Orthorhombic Sc4Mn2In5 from first principles

The starting structure is that of Sc6Pb5 (Ibam), with the Sc on one of its sites replaced by Mn, and Pb replaced by In.

VASP relaxed the atoms and the lattice in PBE, with PBE PAW potentials (Sc_sv, Mn_pv, In_d), a 520 eV cutoff, Gaussian smearing of 0.1 eV and 5×5×5 k-points along the computed cell's own vectors. The spins are collinear and spin–orbit coupling is left out, so no moment has an orbital part. An atom's moment is the part within a sphere round it, so the atoms' moments needn't add up to the cell's. In a test, such moments on V to Ni lay typically 0.2 to 0.4 μB from measured ordered moments. In a test, a search of spin orders like the one below ended with antiparallel spins for three in four known antiferromagnets, and with parallel ones for seven in eight ferromagnets.

Computing times, on virtual CPUs of a shared Intel Xeon server
Method | k-points | Work | Runs | Total CPU time
PBE (VASP) | 5×5×5 | 1 cell of 22 atoms, relaxed | 4 | 13 h
A total includes any relaxation, mostly from another method's geometry, and further runs for band edges, spin states, other properties or references, whose cells and meshes can differ.

The PBE formation energy is against the pure elements, each relaxed by the same method, and has no fitted corrections. In a test on known compounds, such values lay typically 0.05 eV per atom from measured enthalpies, and over 0.18 in one case of ten. It doesn't show whether the crystal is stable against other compounds.

The crystal is orthorhombic (Ibam). Its 22-atom cell in extended XYZ format, in Å:
22
Lattice="0 0 5.6149 9.0933 0 0 -4.5467 9.2924 2.8075" pbc="T T T"
Sc -0.795 2.717 2.807
Sc -2.017 8.361 2.807
Sc 0.795 2.717 5.615
Sc 3.752 6.575 2.807
Sc 2.529 0.931 2.807
Sc 2.017 8.361 5.615
Sc 6.564 0.931 5.615
Sc 5.342 6.575 5.615
Mn 4.547 4.072 1.404
Mn 0 5.221 7.019
Mn 0 5.221 4.211
Mn 4.547 4.072 4.211
In 5.435 1.852 2.807
In -2.511 5.434 2.807
In 3.658 1.852 5.615
In 0 0 1.404
In 2.511 5.434 5.615
In -0.889 7.44 5.615
In 2.036 3.858 2.807
In 7.057 3.858 5.615
In 0.889 7.44 2.807
In 0 0 4.211

Spin moments in μB, in the same order of atoms:
PBE: −0.24 −0.05 −0.24 −0.24 −0.05 −0.05 −0.05 −0.24 3.11 3.11 3.11 3.11 −0.05 −0.07 −0.05 0.00 −0.07 −0.05 −0.07 −0.07 −0.05 0.00

Property | Method and value
Net spin moment of the 22-atom cell | PBE gives 10.38 μB
Formation energy | PBE gives −0.189 eV/atom
Volume | PBE gives 21.57 Å³ per atom

In PBE the state given has parallel spins, and no gap or one of under 0.1 eV. Its spins started with sizes of 4 μB on Mn. The crystal was first relaxed from a start with parallel spins, and two other patterns of signs were then tried at that geometry. The first state is the one given. The nearest other had antiparallel spins that cancel, and lay 44 meV per atom of Mn above it. An order that wasn't tried may lie lower. The relaxation kept the symmetry of the atoms and their starting spins. Any distortions of under 0.02 Å were then averaged out.